Computed properties of Sc2Bi2AsCl (P3m1)

This crystal was derived from Y2Bi2PCl (P3m1; itself made from Bi2Se by substitution) by replacing P by As, then replacing Y by Sc.

How was it computed?
VASP relaxed the cell in PBE+D3(BJ), with PBE PAW potentials (Cl, Sc_sv, As, Bi_d), a 500 eV cutoff, Gaussian smearing of 0.1 eV. A copy was also relaxed with r2SCAN+D3(BJ) (our DFT code).

Computing times, on virtual CPUs of a shared Intel Xeon (Granite Rapids) server
Method | k-points | One run
PBE+D3(BJ) (VASP) | 9×9×1 | not given
r2SCAN+D3(BJ) (our DFT code) | 9×9×1 | 56 s on 1 CPU
One run is the wall time to compute the 12-atom cell from scratch, at fixed geometry with those k-points, plus any analysis of its bands, orbitals and charges, which differs between methods.

A machine-learned potential finds that this structure, once disturbed, distorts and gains at least 56 meV per atom. The density of states is a broadened average over interpolated bands, and can be 20% or more from the value at the Fermi level itself.

Where are the atoms?
The crystal is trigonal (P3m1). Its primitive cell in extended XYZ format, in Å:
12
Lattice="3.6135 0 0 -1.8068 3.1294 0 0 0 26.6003" pbc="T T T"
As 0 2.086 20.719
As 0 0 10.29
Cl 1.807 1.043 6.026
Cl 0 0 17.572
Sc 1.807 1.043 11.952
Sc 1.807 1.043 19.145
Sc 1.807 1.043 24.896
Sc 0 0 22.368
Bi 0 2.086 14.267
Bi 0 2.086 8.263
Bi 0 2.086 0.717
Bi 0 0 3.388

What does the calculation predict?
Property | PBE+D3(BJ) | r2SCAN+D3(BJ)
Formation energy (eV/atom) | −0.645 | −0.724
Volume per atom (Å³) | 25.07 | 26.28
Density of states within 0.4 eV of E_F (states/eV per atom) | 0.71 | 0.70

It has no band gap in PBE+D3(BJ), and the states at the Fermi level are mainly Sc d and Bi p.